Relaxed structures: Ti6Co5Cu

In Ti6Co5Cu, one Co atom in 10 (site 2 of 3) was replaced by Zn, Ga or Pt. All runs used one cell of 24 atoms, in which the atoms and the lattice relaxed.

Ti6Co5Cu (Immm), spin-polarized, relaxed in r2SCAN:
{"group": "Immm", "cell": {"a": 4.246, "b": 6.003, "c": 12.74}, "sites": [["Co", "2b", 0, 0.5, 0.5], ["Co", "4i", 0, 0, 0.1668], ["Co", "4j", 0, 0.5, 0.1661], ["Cu", "2c", 0, 0, 0.5], ["Ti", "4g", 0, 0.247, 0], ["Ti", "8l", 0, 0.2511, 0.3321]]}

Zn substituting for Co (site 2 of 3) in Ti6Co5Cu (Immm), 1 in 10, spin-polarized, relaxed in r2SCAN:
24
Lattice="4.2674 6.0246 0 4.2693 -6.026 0 -2.1337 -3.0123 -6.3981" pbc="T T T"
Co 0.013 -3.01 -6.384
Co 4.256 -3.016 -6.384
Cu 0 0 -6.388
Cu 4.268 -0.001 -6.394
Co 2.133 -6.002 -4.276
Zn 2.135 -3.013 -4.272
Co 2.137 -0.024 -4.276
Co 2.134 3.012 -4.262
Ti 4.312 -4.532 -4.245
Ti -0.043 -1.494 -4.245
Ti 4.312 -1.496 -4.246
Ti 4.225 1.495 -4.246
Ti 2.141 -4.559 -2.119
Co 4.256 -3.017 -2.14
Ti 2.129 -1.467 -2.119
Ti 6.409 -1.508 -2.141
Co 0 0 -2.126
Co 4.268 -0.001 -2.137
Ti 2.128 1.506 -2.141
Co 4.28 3.015 -2.14
Ti 4.273 -4.544 -0.003
Ti 4.273 -1.512 -0.046
Ti 4.264 1.511 -0.046
Ti 4.264 4.543 -0.003

Zn substituting for Co (site 2 of 3) in Ti6Co5Cu (Immm), 1 in 10, spin-polarized, relaxed in PBEsol (doubtful: it relaxed to a cell whose proportions differ from the given one's by over 8%):
24
Lattice="4.1989 5.9214 0 4.199 -5.9214 0 -2.0994 -2.9607 -6.3098" pbc="T T T"
Co 0.02 -2.962 -6.296
Co 4.179 -2.959 -6.296
Cu 0 0 -6.278
Co 2.098 -5.892 -4.191
Ti 4.25 -4.451 -4.178
Zn 2.099 -2.961 -4.21
Ti -0.051 -1.47 -4.178
Ti 4.25 -1.469 -4.187
Co 2.101 -0.03 -4.191
Ti 4.147 1.469 -4.187
Co 2.099 2.961 -4.195
Ti 2.106 -4.487 -2.094
Co 4.176 -2.962 -2.146
Ti 6.307 -1.489 -2.106
Ti 2.093 -1.435 -2.094
Co 0 0 -2.089
Co 4.199 0 -2.117
Ti 2.091 1.488 -2.106
Co 4.221 2.962 -2.146
Ti 4.207 -4.475 -0.01
Cu 2.099 -2.961 -0.004
Ti 4.208 -1.488 -0.05
Ti 4.19 1.488 -0.05
Ti 4.191 4.474 -0.01

Ga substituting for Co (site 2 of 3) in Ti6Co5Cu (Immm), 1 in 10, spin-polarized, relaxed in r2SCAN:
24
Lattice="4.2721 6.0223 0 4.2758 -6.0249 0 -2.1361 -3.0112 -6.4083" pbc="T T T"
Co 0.02 -3.014 -6.388
Co 4.256 -3.011 -6.388
Cu 0 0 -6.37
Co 2.139 -5.994 -4.284
Ga 2.138 -3.012 -4.28
Ti 4.332 -1.487 -4.255
Co 2.137 -0.031 -4.284
Ti 4.216 1.484 -4.255
Co 2.136 3.011 -4.269
Ti 4.334 -4.535 -4.248
Ti -0.058 -1.49 -4.248
Co 4.252 -3.016 -2.155
Co 4.296 3.013 -2.155
Ti 2.145 -4.569 -2.112
Ti 2.131 -1.456 -2.112
Ti 6.417 -1.515 -2.137
Co 0 0 -2.136
Co 4.274 -0.001 -2.142
Ti 2.131 1.512 -2.137
Ti 4.281 -1.524 -0.06
Ti 4.267 1.521 -0.06
Ti 4.28 -4.545 -0.008
Cu 2.138 -3.012 -0.001
Ti 4.268 4.542 -0.008

Ga substituting for Co (site 2 of 3) in Ti6Co5Cu (Immm), 1 in 10, spin-polarized, relaxed in PBEsol (doubtful: it relaxed to a cell whose proportions differ from the given one's by over 8%):
24
Lattice="4.2034 5.9194 0 4.206 -5.9212 0 -2.1017 -2.9597 -6.3235" pbc="T T T"
Co 0.033 -2.964 -6.296
Co 4.173 -2.957 -6.296
Cu 0 0 -6.237
Co 2.108 -5.87 -4.2
Ti 4.276 -4.449 -4.177
Ga 2.103 -2.961 -4.223
Ti -0.07 -1.472 -4.177
Ti 4.275 -1.46 -4.201
Co 2.098 -0.051 -4.2
Ti 4.135 1.458 -4.201
Co 2.102 2.96 -4.209
Co 4.161 -2.955 -2.179
Co 4.248 2.953 -2.179
Ti 2.111 -4.5 -2.091
Ti 6.316 -1.503 -2.099
Ti 2.095 -1.421 -2.091
Co 0 0 -2.097
Co 4.205 -0.001 -2.124
Ti 2.093 1.502 -2.099
Ti 4.219 -1.501 -0.065
Ti 4.19 1.499 -0.065
Ti 4.217 -4.478 -0.021
Cu 2.103 -2.961 -0.009
Ti 4.193 4.476 -0.021

Pt substituting for Co (site 2 of 3) in Ti6Co5Cu (Immm), 1 in 10, spin-polarized, relaxed in r2SCAN:
24
Lattice="4.2665 6.0307 0 4.2677 -6.0316 0 -2.1332 -3.0154 -6.4083" pbc="T T T"
Cu 0.001 -6.031 -6.408
Co 0.007 -3 -6.395
Co 4.261 -3.031 -6.395
Cu 0 0 -6.354
Co 2.139 -6.012 -4.28
Ti 4.336 -4.545 -4.25
Pt 2.134 -3.016 -4.272
Ti -0.068 -1.487 -4.25
Ti 4.334 -1.48 -4.259
Co 2.129 -0.02 -4.28
Ti 4.2 1.479 -4.259
Co 2.133 3.015 -4.277
Co 4.256 -3.018 -2.154
Co 0 0 -2.154
Co 4.278 3.017 -2.154
Ti 2.14 -4.579 -2.099
Ti 2.127 -1.453 -2.099
Ti 6.407 -1.521 -2.135
Co 4.267 0 -2.14
Ti 2.127 1.52 -2.135
Ti 4.271 -1.534 -0.062
Ti 4.263 1.534 -0.062
Ti 4.271 -4.545 -0.014
Ti 4.264 4.544 -0.014

Pt substituting for Co (site 2 of 3) in Ti6Co5Cu (Immm), 1 in 10, spin-polarized, relaxed in PBEsol (doubtful: it relaxed to a cell whose proportions differ from the given one's by over 8%):
24
Lattice="4.1994 5.9429 0 4.1968 -5.941 0 -2.0997 -2.9714 -6.3234" pbc="T T T"
Co 0.012 -2.966 -6.305
Co 4.185 -2.975 -6.305
Cu 0 0 -6.262
Cu 4.198 0.001 -6.32
Co 2.097 -5.908 -4.209
Ti 4.28 -4.473 -4.189
Pt 2.098 -2.971 -4.217
Ti -0.083 -1.468 -4.189
Ti 4.278 -1.457 -4.197
Co 2.1 -0.033 -4.209
Ti 4.118 1.459 -4.197
Co 2.1 2.971 -4.209
Ti 2.11 -4.52 -2.073
Co 4.186 -2.967 -2.141
Ti 6.308 -1.498 -2.105
Ti 2.086 -1.421 -2.073
Co 0 0 -2.138
Co 4.198 0.001 -2.122
Ti 2.088 1.5 -2.105
Co 4.21 2.969 -2.141
Ti 4.205 -1.507 -0.069
Ti 4.191 1.509 -0.069
Ti 4.204 -4.489 -0.019
Ti 4.192 4.491 -0.019
